Relaxed structures: Ti6V2CN3

The amount of P in Ti6V2CN3 was varied, by putting it in place of one N atom (site 2 of 3) in cells of 36 and 24 atoms. In each cell the atoms and the lattice relaxed.

P substituting for N (site 2 of 3) in Ti6V2CN3 (Cm), 11.1% P, relaxed in r2SCAN:
36
Lattice="-4.8912 6.1295 0.0617 4.8912 6.1295 -0.0617 3.6009 0 -7.6922" pbc="T T T"
V 3.906 2.214 -7.591
V 3.906 10.045 -7.591
V 3.777 6.13 -7.538
V 5.385 4.109 -6.856
V 5.385 8.15 -6.856
N 0.768 4.037 -6.682
V 0.697 6.13 -6.655
N 5.562 6.13 -6.749
N 0.768 8.222 -6.682
Ti 2.6 4.032 -5.826
Ti 7.346 6.13 -5.81
Ti 2.6 8.227 -5.826
Ti 4.776 6.13 -4.809
Ti -0.059 4.053 -4.735
Ti -0.059 8.206 -4.735
N 1.784 4.076 -3.854
Ti 1.903 6.13 -3.856
N 6.653 6.13 -3.939
N 1.784 8.183 -3.854
Ti 1.917 2.05 -3.792
Ti 1.917 10.209 -3.792
Ti 3.63 4.085 -2.963
Ti -1.233 6.13 -2.962
Ti 3.63 8.174 -2.963
C 3.769 6.13 -2.939
C -1.096 4.085 -2.844
C -1.096 8.174 -2.844
Ti 5.696 6.13 -2.188
Ti 0.777 4.141 -1.974
Ti 0.777 8.118 -1.974
Ti 2.834 6.13 -0.987
Ti -1.851 4.143 -0.842
Ti -1.851 8.116 -0.842
N -0.009 4.157 -0.001
N -0.009 8.102 -0.001
P -4.875 6.13 0.061

P substituting for N (site 2 of 3) in Ti6V2CN3 (Cm), 11.1% P, relaxed in PBEsol:
36
Lattice="-4.8459 6.1019 0.0646 4.8459 6.1019 -0.0646 3.5728 0 -7.6313" pbc="T T T"
V 3.855 2.201 -7.531
V 3.734 6.102 -7.483
V 3.855 10.003 -7.531
V 5.353 4.095 -6.8
V 5.353 8.109 -6.8
N 5.515 6.102 -6.7
N 0.757 4.022 -6.629
V 0.709 6.102 -6.616
N 0.757 8.182 -6.629
Ti 2.578 4.022 -5.779
Ti 7.289 6.102 -5.762
Ti 2.578 8.182 -5.779
Ti 4.738 6.102 -4.775
Ti -0.054 4.044 -4.698
Ti -0.054 8.16 -4.698
N 6.599 6.102 -3.907
Ti 1.898 2.041 -3.768
N 1.773 4.061 -3.822
Ti 1.886 6.102 -3.824
N 1.773 8.143 -3.822
Ti 1.898 10.162 -3.768
Ti 3.602 4.067 -2.935
Ti -1.22 6.102 -2.922
C 3.738 6.102 -2.916
Ti 3.602 8.136 -2.935
C -1.083 4.066 -2.824
C -1.083 8.138 -2.824
Ti 5.652 6.102 -2.171
Ti 0.775 4.111 -1.956
Ti 0.775 8.093 -1.956
Ti 2.802 6.102 -0.983
Ti -1.837 4.111 -0.836
Ti -1.837 8.093 -0.836
N -0.003 4.135 0
N -0.003 8.069 0
P -4.833 6.102 0.061

P substituting for N (site 2 of 3) in Ti6V2CN3 (Cm), 11.1% P, relaxed in HSE06:
36
Lattice="-4.8747 6.097 0.0443 4.8747 6.097 -0.0443 3.5622 0 -7.6281" pbc="T T T"
V 3.89 2.225 -7.537
V 3.779 6.097 -7.459
V 3.89 9.969 -7.537
V 5.321 4.079 -6.815
V 5.321 8.115 -6.815
N 5.524 6.097 -6.688
N 0.749 3.997 -6.63
N 0.749 8.197 -6.63
V 0.631 6.097 -6.528
Ti 2.568 4.016 -5.782
Ti 7.286 6.097 -5.764
Ti 2.568 8.178 -5.782
Ti 4.754 6.097 -4.759
Ti -0.065 4.031 -4.706
Ti -0.065 8.163 -4.706
N 6.62 6.097 -3.903
Ti 1.905 2.039 -3.754
N 1.768 4.05 -3.816
Ti 1.894 6.097 -3.814
N 1.768 8.144 -3.816
Ti 1.905 10.155 -3.754
Ti -1.235 6.097 -2.997
Ti 3.602 4.06 -2.924
C 3.749 6.097 -2.906
Ti 3.602 8.134 -2.924
C -1.109 4.064 -2.823
C -1.109 8.13 -2.823
Ti 5.663 6.097 -2.17
Ti 0.752 4.161 -1.962
Ti 0.752 8.033 -1.962
Ti 2.835 6.097 -0.972
Ti -1.852 4.199 -0.824
Ti -1.852 7.995 -0.824
N -0.023 4.155 -0.001
P -4.848 6.097 0.035
N -0.023 8.039 -0.001

P substituting for N (site 2 of 3) in Ti6V2CN3 (Cm), 16.7% P, relaxed in r2SCAN:
24
Lattice="4.8993 2.0497 -0.0371 -4.9092 6.1757 0.1245 1.3004 -1.9768 7.6458" pbc="T T T"
V 0.295 1.953 0.142
V 0.226 6.372 0.272
N 2.067 2.058 0.951
V 1.953 4.138 1.03
V -3.064 6.196 0.955
N -2.907 4.172 1.094
Ti 3.904 2.105 1.8
Ti -1.125 4.136 2.049
Ti 1.232 2.147 2.871
Ti 1.194 6.168 3.023
N 3.098 2.074 3.721
Ti -1.706 2.085 3.921
Ti -1.678 6.196 3.946
N -1.853 4.149 3.967
Ti 0.06 0.036 4.637
C 0.177 2.078 4.774
Ti 0.006 4.124 4.867
C 0.179 6.193 4.897
Ti 2.11 2.011 5.52
Ti -2.844 4.193 5.797
Ti 4.343 0.182 6.751
Ti -0.788 1.913 6.77
N 1.317 -1.924 7.636
P 1.289 2.198 7.663

P substituting for N (site 2 of 3) in Ti6V2CN3 (Cm), 16.7% P, relaxed in PBEsol:
24
Lattice="4.8546 2.0433 -0.0489 -4.862 6.1495 0.108 1.2797 -1.9943 7.5887" pbc="T T T"
V 0.274 1.932 0.138
V 0.217 6.327 0.223
N 2.039 2.04 0.94
V -3.037 6.16 0.939
V 1.962 4.122 0.986
N -2.881 4.146 1.068
Ti 3.862 2.05 1.781
Ti -1.11 4.148 2.021
Ti 1.216 2.117 2.843
Ti 1.183 6.13 2.969
N 3.071 2.058 3.687
Ti -1.689 2.069 3.86
N -1.841 4.12 3.924
Ti -1.68 6.161 3.912
Ti 0.056 0.023 4.621
C 0.174 2.062 4.726
Ti 0.005 4.102 4.811
C 0.171 6.161 4.833
Ti 2.092 2.02 5.467
Ti -2.82 4.15 5.743
Ti 4.291 0.134 6.698
Ti -0.786 1.948 6.695
N 1.296 -1.959 7.585
P 1.276 2.141 7.595

P substituting for N (site 2 of 3) in Ti6V2CN3 (Cm), 16.7% P, relaxed in HSE06:
24
Lattice="4.8647 2.0224 -0.0022 -4.8901 6.134 0.1892 1.3116 -1.8695 7.5936" pbc="T T T"
V 0.305 1.987 0.15
V 0.203 6.384 0.456
N 2.046 2.077 0.964
V -3.04 6.173 0.995
V 1.873 4.099 1.099
N -2.887 4.153 1.153
Ti 3.878 2.265 1.811
Ti -1.118 4 2.078
Ti 1.221 2.192 2.883
Ti 1.204 6.156 3.107
N 3.08 2.088 3.72
Ti -1.625 6.183 3.919
Ti -1.709 2.095 4.006
N -1.816 4.156 3.995
Ti 0.07 0.079 4.574
C 0.169 2.087 4.806
Ti 0.019 4.121 4.931
C 0.186 6.177 4.947
Ti 2.098 1.909 5.518
Ti -2.815 4.281 5.811
Ti 4.344 0.295 6.719
Ti -0.806 1.821 6.794
N 1.335 -1.753 7.569
P 1.257 2.358 7.614
